Crystal record: CoPdNi2 (R-3m)

The starting structure is a calculated one from the Alexandria database (agm001981210).

The geometry is from PBEsol (our DFT code, 420 eV cutoff) under symmetry constraints. Values from the machine-learned potential SevenNet-l3i5, r2SCAN (our DFT code) and BEEF-vdW (VASP) follow a separate relaxation.

Computing times, on virtual CPUs of a shared AMD EPYC server
Method | k-points | One run
PBEsol (our DFT code) | 15×15×15 | 99 s on 1 CPU
BEEF-vdW (VASP) | 15×15×15 | not given
r2SCAN (our DFT code) | 15×15×15 | 84 s on 1 CPU
HSE06 (our DFT code) | 14×14×14 | 2.3 min on 16 CPUs
SevenNet-l3i5 | n/a | under 1 s on 1 CPU
PBEsol+DMFT (w2dynamics) | 16×16×16 | not given
One run is the wall time to compute the 4-atom cell from scratch, at fixed geometry with those k-points, plus any analysis of its bands, orbitals and charges, which differs between methods. DMFT's k-points and times are for primitive cells, which can have fewer atoms, and one run covers its bands and all the iterations of its loop.

BEEF-vdW is a GGA with nonlocal correlation for dispersion forces, fitted with surface chemistry in mind. The density of states is a broadened average over interpolated bands, and can be 20% or more from the value at the Fermi level itself. Bulk CoPdNi2 was computed with parallel spins. At its relaxed geometry under PBEsol, the lower of two antiparallel starts ends within 15 meV per magnetic atom, so the true order is left open.

The crystal is trigonal (R-3m). Its primitive cell in POSCAR format:
CoPdNi2
1.0
2.5577 0 0
-1.2788 -2.215 0
0 1.4767 -8.2067
Co Ni Pd
1 2 1
Direct
0 0 0
0.7449 0.4899 0.2348
0.2551 0.5101 0.7652
0.5 0 0.5

Property | PBEsol | SevenNet-l3i5 | r2SCAN | BEEF-vdW
Formation energy (eV/atom) | 0.064 | 0.053 | 0.064 | 0.060
Spin moment per atom (μB) | 0.81 | n/a | 0.89 | 0.81
Volume per atom (Å³) | 11.62 | 12.08 | 11.85 | 12.40
Bulk modulus (GPa) | n/a | 276 | n/a | n/a
Density of states within 0.4 eV of E_F (states/eV per atom) | 1.23 | n/a | 1.04 | 1.30

It has no band gap in PBEsol, and the states at the Fermi level are mainly Ni d and Co d. Dynamical mean-field theory (PBEsol+DMFT in w2dynamics; U = 7.3 eV and J = 0.88 eV on Co d; U = 8.5 eV and J = 0.93 eV on Ni d; U = 5.1 eV and J = 0.7 eV on Pd d) describes the paramagnet at 600 K. Such results depend on U and J. The paramagnet is a metal whose quasiparticles are damped, so its mass enhancement is rough. It has a mass enhancement of 2.7 and unscreened d moments of up to 1.3 μB.

At 0 K, PBEsol finds no imaginary vibration at the zone centre. In PBEsol it is unstable against its elements.